Relaxed structures: ZnInGaSe3Te

The Zn and In atoms of ZnInGaSe3Te were arranged in different patterns on the sites that they share. All patterns used one cell of 21 atoms with 6 of these sites, and the atoms and the lattice relaxed.

ZnInGaSe3Te (P1), P1 order with 100% unlike pairs, relaxed in HSE06 (VASP):
21
Lattice="-3.0998 2.8718 -5.6422 5.7564 5.8772 0.0282 8.8246 -3.0305 -5.6301" pbc="T T T"
Se 7.042 4.412 -9.74
Te 4.161 1.235 -9.627
Ga 5.7 2.932 -8.365
Ga 11.594 2.923 -8.352
Se 1.334 1.514 -7.136
Se 7.228 1.505 -7.123
Se 4.146 4.324 -7.118
Se 10.04 4.316 -7.105
Zn 8.817 -3.024 -5.634
In 5.723 0.004 -5.611
In 11.617 -0.004 -5.598
Zn 2.786 2.87 -5.633
Zn 8.68 2.862 -5.619
In 5.586 5.89 -5.596
Se 4.248 1.549 -4.111
Se 4.111 7.434 -4.096
Te 7.123 4.249 -3.97
Te 1.23 4.257 -3.984
Ga 2.906 0.068 -2.736
Se 1.352 1.46 -1.49
Se 4.297 4.527 -1.479

ZnInGaSe3Te (P1), P1 order with 100% unlike pairs, relaxed in PBEsol (GPAW):
21
Lattice="-3.0344 2.8329 -5.596 5.6612 5.7866 0.0079 8.6769 -2.963 -5.5917" pbc="T T T"
Se 6.978 4.431 -9.645
Te 4.074 1.183 -9.539
Ga 5.616 2.904 -8.314
Ga 11.407 2.901 -8.31
Se 1.384 1.46 -7.11
Se 7.175 1.457 -7.106
Se 4.021 4.3 -7.096
Se 9.812 4.297 -7.092
Zn 8.671 -2.961 -5.592
In 5.63 0.026 -5.574
In 11.42 0.023 -5.57
Zn 2.751 2.832 -5.592
Zn 8.542 2.829 -5.588
In 5.5 5.816 -5.571
Se 4.221 1.602 -4.053
Se 4.092 7.391 -4.049
Te 1.188 4.143 -3.943
Te 6.979 4.14 -3.939
Ga 2.859 0.074 -2.722
Se 1.265 1.47 -1.504
Se 4.289 4.416 -1.51

ZnInGaSe3Te (P1), P1 order with 100% unlike pairs, relaxed in r2SCAN (VASP):
21
Lattice="-3.0805 2.8695 -5.6357 5.7392 5.8695 0.0164 8.7952 -3.0124 -5.6297" pbc="T T T"
Se 7.028 4.435 -9.731
Te 4.16 1.235 -9.625
Ga 5.692 2.939 -8.365
Ga 11.563 2.934 -8.358
Se 1.354 1.516 -7.134
Se 7.225 1.512 -7.126
Se 4.122 4.319 -7.121
Se 9.993 4.315 -7.114
Zn 8.789 -3.007 -5.631
In 5.704 0.019 -5.614
In 11.576 0.015 -5.607
Zn 2.785 2.871 -5.629
Zn 8.656 2.867 -5.622
In 5.571 5.892 -5.605
Se 4.237 1.569 -4.103
Se 4.105 7.443 -4.094
Te 1.236 4.243 -3.988
Te 7.108 4.239 -3.981
Ga 2.901 0.073 -2.737
Se 1.331 1.453 -1.493
Se 4.302 4.52 -1.489

ZnInGaSe3Te (P1), P1 order with 67% unlike pairs, relaxed in HSE06 (VASP):
21
Lattice="-3.0949 2.8671 -5.6411 5.7522 5.8811 0.0285 8.8332 -3.0402 -5.635" pbc="T T T"
Zn 5.725 -0.171 -11.215
Te 4.108 1.276 -9.723
Se 7.087 4.358 -9.682
Ga 5.63 2.861 -8.374
Ga 11.642 2.956 -8.361
Se 1.213 1.358 -7.136
Se 7.115 1.389 -7.131
Se 4.209 4.386 -7.119
Se 10.129 4.407 -7.127
Zn 5.741 -0.046 -5.616
In 11.617 -0.025 -5.641
In 2.788 2.797 -5.636
In 8.62 2.902 -5.639
Zn 5.5 5.907 -5.597
Se 4.138 7.363 -4.167
Se 4.353 1.393 -4.107
Te 6.958 4.359 -3.977
Te 1.153 4.275 -3.891
Ga 2.892 0.025 -2.737
Se 1.351 1.436 -1.487
Se 4.292 4.532 -1.47

ZnInGaSe3Te (P1), P1 order with 67% unlike pairs, relaxed in PBEsol (GPAW):
21
Lattice="-3.0316 2.825 -5.597 5.6589 5.7832 0.0089 8.6891 -2.9703 -5.5981" pbc="T T T"
Zn 5.651 -0.145 -11.144
Te 4.021 1.235 -9.658
Se 7.039 4.368 -9.568
Ga 5.546 2.834 -8.326
Ga 11.461 2.932 -8.325
Se 1.239 1.277 -7.109
Se 7.033 1.318 -7.11
Se 4.096 4.383 -7.103
Se 9.924 4.411 -7.125
Zn 5.641 -0.031 -5.583
In 11.434 0.001 -5.597
In 2.755 2.756 -5.591
In 8.487 2.866 -5.61
Zn 5.414 5.82 -5.58
Se 4.13 7.298 -4.143
Se 4.354 1.412 -4.048
Te 6.789 4.266 -3.951
Te 1.1 4.159 -3.824
Ga 2.844 0.023 -2.724
Se 1.275 1.448 -1.499
Se 4.285 4.419 -1.498

ZnInGaSe3Te (P1), P1 order with 67% unlike pairs, relaxed in r2SCAN (VASP):
21
Lattice="-3.0781 2.8617 -5.6358 5.7378 5.865 0.0168 8.8056 -3.0154 -5.6311" pbc="T T T"
Zn 5.716 -0.162 -11.208
Te 4.102 1.284 -9.729
Se 7.082 4.375 -9.656
Ga 5.614 2.869 -8.37
Ga 11.626 2.971 -8.363
Se 1.213 1.342 -7.139
Se 7.092 1.382 -7.133
Se 4.188 4.4 -7.124
Se 10.107 4.424 -7.135
Zn 5.729 -0.031 -5.614
In 11.579 -0.007 -5.635
In 2.788 2.79 -5.634
In 8.601 2.906 -5.646
Zn 5.483 5.906 -5.613
Se 4.144 7.357 -4.176
Se 4.361 1.394 -4.096
Te 6.923 4.361 -3.995
Te 1.156 4.262 -3.876
Ga 2.881 0.026 -2.741
Se 1.333 1.426 -1.485
Se 4.298 4.512 -1.477

ZnInGaSe3Te (P1), P1 order with 50% unlike pairs, relaxed in HSE06 (VASP):
21
Lattice="-3.0982 2.8717 -5.6393 5.7605 5.889 0.0266 8.8362 -3.033 -5.6235" pbc="T T T"
Te 4.09 1.297 -9.705
Ga 5.727 2.831 -8.421
Ga 11.571 2.987 -8.259
Se 1.291 1.411 -7.175
Se 4.168 4.359 -7.184
Se 7.15 1.473 -7.054
Se 10.073 4.374 -7.035
Zn 5.767 -0.052 -5.684
Zn 8.677 2.849 -5.695
In 11.581 0.038 -5.611
In 2.803 2.841 -5.563
Zn 14.511 2.884 -5.575
In 5.543 5.873 -5.535
Se 4.378 1.4 -4.106
Se 10.118 1.548 -4.098
Se 4.065 7.435 -4.097
Te 7.128 4.23 -3.978
Te 1.122 4.305 -3.885
Ga 2.886 0.059 -2.76
Se 1.358 1.429 -1.48
Se 4.285 4.522 -1.5

ZnInGaSe3Te (P1), P1 order with 50% unlike pairs, relaxed in PBEsol (GPAW):
21
Lattice="-3.0337 2.8317 -5.5949 5.6629 5.7952 0.008 8.6825 -2.9634 -5.5819" pbc="T T T"
Te 3.996 1.262 -9.639
Ga 5.631 2.813 -8.369
Ga 11.366 2.963 -8.212
Se 1.347 1.331 -7.163
Se 4.042 4.351 -7.174
Se 7.07 1.423 -7.018
Se 9.843 4.372 -7.007
Zn 8.534 2.822 -5.653
Zn 5.657 -0.03 -5.64
In 11.387 0.063 -5.574
Zn 14.268 2.847 -5.561
In 2.763 2.805 -5.515
In 5.453 5.805 -5.513
Se 4.38 1.422 -4.05
Se 9.98 1.608 -4.048
Se 4.036 7.394 -4.047
Te 6.978 4.121 -3.949
Te 1.053 4.19 -3.816
Ga 2.853 0.05 -2.747
Se 1.285 1.431 -1.498
Se 4.271 4.412 -1.532

ZnInGaSe3Te (P1), P1 order with 50% unlike pairs, relaxed in r2SCAN (VASP):
21
Lattice="-3.0792 2.8676 -5.6329 5.7437 5.8769 0.0145 8.8072 -3.0121 -5.6224" pbc="T T T"
Te 4.085 1.303 -9.715
Ga 5.715 2.838 -8.421
Ga 11.54 3.008 -8.265
Se 1.311 1.393 -7.179
Se 4.144 4.362 -7.193
Se 7.129 1.474 -7.045
Se 10.031 4.384 -7.036
Zn 5.742 -0.044 -5.682
Zn 8.655 2.856 -5.699
In 11.542 0.06 -5.622
In 2.806 2.833 -5.555
Zn 14.469 2.893 -5.592
In 5.525 5.873 -5.541
Se 4.388 1.397 -4.094
Se 10.085 1.57 -4.098
Se 4.059 7.449 -4.094
Te 7.112 4.216 -3.992
Te 1.12 4.298 -3.876
Ga 2.887 0.053 -2.759
Se 1.345 1.419 -1.489
Se 4.289 4.516 -1.515
